InVSi2S2 (P4mm)

InVSi2S2 was derived from ScVSi2S2 (P4mm; itself made from ZrSiSe by substitution) by replacing Sc by In.

Structure relaxed by PBE in the program VASP. Relaxed separately: the machine-learned potential SevenNet-l3i5.

Computing times, on virtual CPUs of a shared server
Method | k-points | One run
PBE (VASP) | 11×11×5 | 3.8 min on 1 CPU
revTPSS (VASP) | 11×11×5 | 30 min on 2 CPUs
SevenNet-l3i5 | n/a | under 1 s on 1 CPU
One run is the wall time to compute the 6-atom cell from scratch, at fixed geometry with those k-points, plus any analysis of its bands, orbitals and charges, which differs between methods.

A machine-learned potential finds that this structure, once disturbed, distorts and gains at least 57 meV per atom. The density of states is a broadened average over interpolated bands, and can be 20% or more from the value at the Fermi level itself. The formation energy's elemental references include the S8 molecule. Bulk InVSi2S2 was computed with parallel spins. At its relaxed geometry under PBE, the lower of two antiparallel starts ends within 15 meV per magnetic atom, so the true order is left open.

Property | Method and value
Formation energy (eV/atom) | PBE gives −0.132, SevenNet-l3i5 gives −0.213
Spin moment per atom (μB) | PBE gives 0.11
Volume per atom (Å³) | PBE gives 16.81, SevenNet-l3i5 gives 16.53
Density of states at E_F (states/eV per atom) | PBE gives 0.48

It has no band gap in PBE, and the states at the Fermi level are mainly V d.

At 0 K, SevenNet-l3i5 finds it unstable, with imaginary vibration at the zone centre (down to 77i cm⁻¹).

The crystal is tetragonal (P4mm). Its primitive cell in fractional coordinates:
a, b, c = 3.479, 3.479, 8.336 Å; α, β, γ = 90°, 90°, 90°
Si 0 0.5 0.9694
Si 0.5 0 0.9694
S 0.5 0.5 0.4115
S 0 0 0.6455
In 0 0 0.2813
V 0.5 0.5 0.7228